Relaxed structures: HfWN2

Biaxial strain was applied to HfWN2 in the (10-10) plane. Positive strain is tensile. Indices refer to the conventional cell of the ordered crystal (P-6m2). The atoms and the rest of the lattice relaxed, so that the only stress is the imposed one.

HfWN2 (P-6m2), -1% biaxial strain in the (10-10) plane, relaxed in LDA:
{"group": "Amm2", "cell": {"a": 5.746, "b": 2.871, "c": 5.054}, "sites": [["Hf", "2a", 0, 0, 0.6665], ["N", "4c", 0.2712, 0, 0.3337], ["W", "2b", 0.5, 0, 0.6662]]}

HfWN2 (P-6m2), +1% biaxial strain in the (10-10) plane, relaxed in LDA:
{"group": "Amm2", "cell": {"a": 5.862, "b": 2.929, "c": 4.993}, "sites": [["Hf", "2a", 0, 0, 0.6664], ["N", "4c", 0.2739, 0, 0.3332], ["W", "2b", 0.5, 0, 0.6672]]}

HfWN2 (P-6m2), +2% biaxial strain in the (10-10) plane, relaxed in LDA:
{"group": "Amm2", "cell": {"a": 5.92, "b": 2.958, "c": 4.964}, "sites": [["Hf", "2a", 0, 0, 0.3343], ["N", "4c", 0.2754, 0, 0.6668], ["W", "2b", 0.5, 0, 0.3322]]}

HfWN2 (P-6m2), +2% biaxial strain in the (10-10) plane, other dimensions held, relaxed in LDA:
{"group": "Amm2", "cell": {"a": 5.92, "b": 2.958, "c": 5.023}, "sites": [["Hf", "2a", 0, 0, 0.334], ["N", "4c", 0.2755, 0, 0.6667], ["W", "2b", 0.5, 0, 0.3327]]}
